Relaxed structures: V3Ge

The amount of As in V3Ge was varied, by putting it in place of one Ge atom in cells of 32 and 16 atoms. In each cell the atoms and the lattice relaxed.

As substituting for Ge in V3Ge (Pm-3n), 12.5% As, relaxed in PBEsol (Quantum ESPRESSO):
{"group": "Im-3", "cell": {"a": 9.401}, "sites": [["As", "2a", 0, 0, 0], ["Ge", "6b", 0, 0, 0.5], ["Ge", "8c", 0.25, 0.25, 0.25], ["V", "24g", 0, 0.2491, 0.1248], ["V", "24g", 0, 0.2503, 0.3759]]}

As substituting for Ge in V3Ge (Pm-3n), 25% As, relaxed in PBEsol (Quantum ESPRESSO):
{"group": "Fm-3", "cell": {"a": 9.394}, "sites": [["As", "4b", 0, 0, 0.5], ["Ge", "4a", 0, 0, 0], ["Ge", "8c", 0.25, 0.25, 0.25], ["V", "48h", 0, 0.2493, 0.3763]]}
